Relaxed structures: LiCrS2

Hydrostatic pressure was applied to LiCrS2. The atoms and the lattice relaxed at each pressure.

LiCrS2 (C2/m), at 1.5 GPa, spin-polarized, relaxed in PBEsol (GPAW):
{"group": "C2/m", "cell": {"a": 5.789, "b": 3.429, "c": 5.93, "beta": 90.42}, "sites": [["Cr", "2a", 0, 0, 0], ["Li", "2c", 0, 0, 0.5], ["S", "4i", 0.1641, 0.5, 0.2264]]}

LiCrS2 (C2/m), at 3 GPa, spin-polarized, relaxed in PBEsol (GPAW):
{"group": "C2/m", "cell": {"a": 5.753, "b": 3.412, "c": 5.882, "beta": 90.41}, "sites": [["Cr", "2a", 0, 0, 0], ["Li", "2c", 0, 0, 0.5], ["S", "4i", 0.1638, 0.5, 0.2284]]}

LiCrS2 (C2/m), at 6 GPa, spin-polarized, relaxed in PBEsol (GPAW):
{"group": "C2/m", "cell": {"a": 5.687, "b": 3.381, "c": 5.798, "beta": 90.4}, "sites": [["Cr", "2a", 0, 0, 0], ["Li", "2c", 0, 0, 0.5], ["S", "4i", 0.1633, 0.5, 0.2319]]}
